Relaxed structures: MgSc4Ag

The outermost plane of Sc on both faces of a (101) film of MgSc4Ag was replaced by Y, Zr or Er. The film has 24 atoms in its cell. They relaxed, at the in-plane lattice that an earlier step gave it.

A (101) film of MgSc4Ag, about 13 Å thick, relaxed in PBEsol (VASP):
24
Lattice="13.0679 0 0 0 3.2412 0 0 0 24.6464" pbc="T T F"
Sc 8.019 0 6.708
Sc 2.217 1.621 6.789
Mg 12.286 0 7.342
Ag 5.652 1.621 7.491
Sc 9.744 1.621 8.709
Sc 3.667 0 8.919
Sc 0.908 1.621 9.55
Sc 7.077 0 9.607
Mg 11.5 0 10.761
Ag 5.002 1.621 10.935
Sc 2.588 0 11.798
Sc 8.906 1.621 11.784
Sc 6.461 0 12.848
Sc 0.143 1.621 12.863
Ag 4.047 1.621 13.711
Mg 10.617 0 13.885
Sc 1.972 0 15.039
Sc 8.142 1.621 15.097
Sc 5.382 0 15.727
Sc 12.373 1.621 15.938
Ag 3.397 1.621 17.155
Mg 9.831 0 17.304
Sc 1.03 0 17.939
Sc 6.832 1.621 17.858

A (101) film of MgSc4Ag, about 13 Å thick, relaxed in PBEsol+SOC (our DFT code):
24
Lattice="13.0679 0 0 0 3.2412 0 0 0 24.6464" pbc="T T F"
Sc 8.014 0 6.708
Sc 2.212 1.621 6.788
Mg 12.284 0 7.345
Ag 5.655 1.621 7.496
Sc 9.74 1.621 8.71
Sc 3.668 0 8.915
Sc 7.076 0 9.607
Sc 0.911 1.621 9.552
Mg 11.499 0 10.761
Ag 5.004 1.621 10.932
Sc 2.599 0 11.799
Sc 8.903 1.621 11.784
Sc 6.45 0 12.848
Sc 0.146 1.621 12.862
Ag 4.045 1.621 13.714
Mg 10.618 0 13.886
Sc 1.973 0 15.04
Sc 8.138 1.621 15.094
Sc 5.381 0 15.731
Sc 12.377 1.621 15.936
Ag 3.394 1.621 17.151
Mg 9.833 0 17.301
Sc 1.035 0 17.938
Sc 6.837 1.621 17.858

A (101) film of MgSc4Ag, about 13 Å thick, relaxed in r2SCAN (our DFT code):
24
Lattice="13.0679 0 0 0 3.2412 0 0 0 24.6464" pbc="T T F"
Sc 8.092 0 6.587
Sc 2.226 1.621 6.66
Mg 12.29 0 7.133
Ag 5.65 1.621 7.329
Sc 9.871 1.621 8.64
Sc 3.683 0 8.834
Sc 0.834 1.621 9.429
Sc 7.107 0 9.494
Mg 11.503 0 10.787
Ag 5.093 1.621 10.888
Sc 2.663 0 11.761
Sc 8.886 1.621 11.76
Sc 6.386 0 12.885
Sc 0.163 1.621 12.887
Ag 3.956 1.621 13.758
Mg 10.614 0 13.859
Sc 1.942 0 15.152
Sc 8.215 1.621 15.218
Sc 5.366 0 15.813
Sc 12.246 1.621 16.006
Ag 3.399 1.621 17.317
Mg 9.827 0 17.514
Sc 6.823 1.621 17.987
Sc 0.957 0 18.06

A (101) film of MgSc4Ag, about 13 Å thick, with Y for the outermost Sc, relaxed in PBEsol (VASP):
24
Lattice="13.0679 0 0 0 3.2412 0 0 0 24.2238" pbc="T T F"
Y 8.132 0 6.317
Y 2.258 1.621 6.364
Mg 12.194 0 7.065
Ag 5.634 1.621 7.239
Sc 9.798 1.621 8.552
Sc 3.693 0 8.708
Sc 0.88 1.621 9.306
Sc 7.062 0 9.372
Mg 11.52 0 10.587
Ag 5.028 1.621 10.736
Sc 2.584 0 11.554
Sc 8.877 1.621 11.565
Sc 6.465 0 12.67
Sc 0.172 1.621 12.659
Ag 4.021 1.621 13.488
Mg 10.597 0 13.637
Sc 1.987 0 14.852
Sc 8.169 1.621 14.917
Sc 5.356 0 15.515
Sc 12.319 1.621 15.672
Ag 3.415 1.621 16.984
Mg 9.923 0 17.159
Y 0.917 0 17.907
Y 6.791 1.621 17.86

A (101) film of MgSc4Ag, about 13 Å thick, with Y for the outermost Sc, relaxed in PBEsol+SOC (our DFT code):
24
Lattice="13.0679 0 0 0 3.2412 0 0 0 24.2238" pbc="T T F"
Y 8.122 0 6.316
Y 2.248 1.621 6.365
Mg 12.187 0 7.07
Ag 5.629 1.621 7.244
Sc 9.79 1.621 8.555
Sc 3.691 0 8.707
Sc 0.881 1.621 9.313
Sc 7.059 0 9.371
Mg 11.516 0 10.588
Ag 5.031 1.621 10.732
Sc 2.598 0 11.555
Sc 8.87 1.621 11.566
Sc 6.451 0 12.668
Sc 0.179 1.621 12.658
Ag 4.018 1.621 13.491
Mg 10.601 0 13.636
Sc 1.99 0 14.853
Sc 8.168 1.621 14.911
Sc 5.358 0 15.517
Sc 12.327 1.621 15.669
Ag 3.421 1.621 16.98
Mg 9.929 0 17.154
Y 0.927 0 17.908
Y 6.801 1.621 17.859

A (101) film of MgSc4Ag, about 13 Å thick, with Y for the outermost Sc, relaxed in r2SCAN (our DFT code):
24
Lattice="13.0679 0 0 0 3.2412 0 0 0 24.2238" pbc="T T F"
Y 8.202 0 6.196
Y 2.226 1.621 6.22
Mg 12.191 0 6.862
Ag 5.636 1.621 7.091
Sc 9.932 1.621 8.489
Sc 3.716 0 8.621
Sc 0.803 1.621 9.2
Sc 7.085 0 9.272
Mg 11.524 0 10.615
Ag 5.105 1.621 10.697
Sc 2.648 0 11.514
Sc 8.868 1.621 11.541
Sc 6.401 0 12.71
Sc 0.181 1.621 12.683
Ag 3.944 1.621 13.527
Mg 10.593 0 13.609
Sc 1.964 0 14.952
Sc 8.246 1.621 15.024
Sc 5.333 0 15.603
Sc 12.185 1.621 15.735
Ag 3.413 1.621 17.133
Mg 9.926 0 17.362
Y 0.847 0 18.028
Y 6.823 1.621 18.004

A (101) film of MgSc4Ag, about 13 Å thick, with Zr for the outermost Sc, relaxed in PBEsol (VASP):
24
Lattice="13.0679 0 0 0 3.2412 0 0 0 24.2238" pbc="T T F"
Zr 8.066 0 6.551
Zr 2.1 1.621 6.609
Mg 12.316 0 7.149
Ag 5.622 1.621 7.236
Sc 9.691 1.621 8.484
Sc 3.578 0 8.612
Sc 7.071 0 9.368
Sc 0.912 1.621 9.376
Mg 11.474 0 10.55
Ag 4.973 1.621 10.66
Sc 2.678 0 11.637
Sc 8.888 1.621 11.601
Sc 6.371 0 12.587
Sc 0.162 1.621 12.623
Ag 4.076 1.621 13.564
Mg 10.643 0 13.674
Sc 8.137 1.621 14.848
Sc 1.978 0 14.856
Sc 5.471 0 15.611
Sc 12.426 1.621 15.74
Ag 3.427 1.621 16.988
Mg 9.801 0 17.075
Zr 6.949 1.621 17.615
Zr 0.983 0 17.673

A (101) film of MgSc4Ag, about 13 Å thick, with Zr for the outermost Sc, relaxed in PBEsol+SOC (our DFT code):
24
Lattice="13.0679 0 0 0 3.2412 0 0 0 24.2238" pbc="T T F"
Zr 8.064 0 6.552
Zr 2.098 1.621 6.614
Mg 12.313 0 7.15
Ag 5.623 1.621 7.243
Sc 9.688 1.621 8.485
Sc 3.581 0 8.614
Sc 7.068 0 9.37
Sc 0.914 1.621 9.378
Mg 11.473 0 10.551
Ag 4.974 1.621 10.661
Sc 2.681 0 11.636
Sc 8.885 1.621 11.601
Sc 6.368 0 12.588
Sc 0.164 1.621 12.623
Ag 4.075 1.621 13.563
Mg 10.644 0 13.673
Sc 8.135 1.621 14.846
Sc 1.981 0 14.853
Sc 5.468 0 15.61
Sc 12.429 1.621 15.739
Ag 3.426 1.621 16.981
Mg 9.804 0 17.074
Zr 6.951 1.621 17.61
Zr 0.985 0 17.671

A (101) film of MgSc4Ag, about 13 Å thick, with Zr for the outermost Sc, relaxed in r2SCAN (our DFT code):
24
Lattice="13.0679 0 0 0 3.2412 0 0 0 24.2238" pbc="T T F"
Zr 8.248 0 6.438
Zr 2.086 1.621 6.471
Mg 12.256 0 6.95
Ag 5.707 1.621 7.108
Sc 3.595 0 8.498
Sc 9.809 1.621 8.451
Sc 0.827 1.621 9.24
Sc 7.112 0 9.257
Mg 11.464 0 10.583
Ag 5.086 1.621 10.614
Sc 2.77 0 11.569
Sc 8.849 1.621 11.615
Sc 0.201 1.621 12.609
Sc 6.279 0 12.655
Mg 10.653 0 13.641
Ag 3.963 1.621 13.61
Sc 1.937 0 14.967
Sc 8.222 1.621 14.983
Sc 5.454 0 15.726
Sc 12.308 1.621 15.773
Ag 3.342 1.621 17.116
Mg 9.861 0 17.274
Zr 0.801 0 17.785
Zr 6.963 1.621 17.753
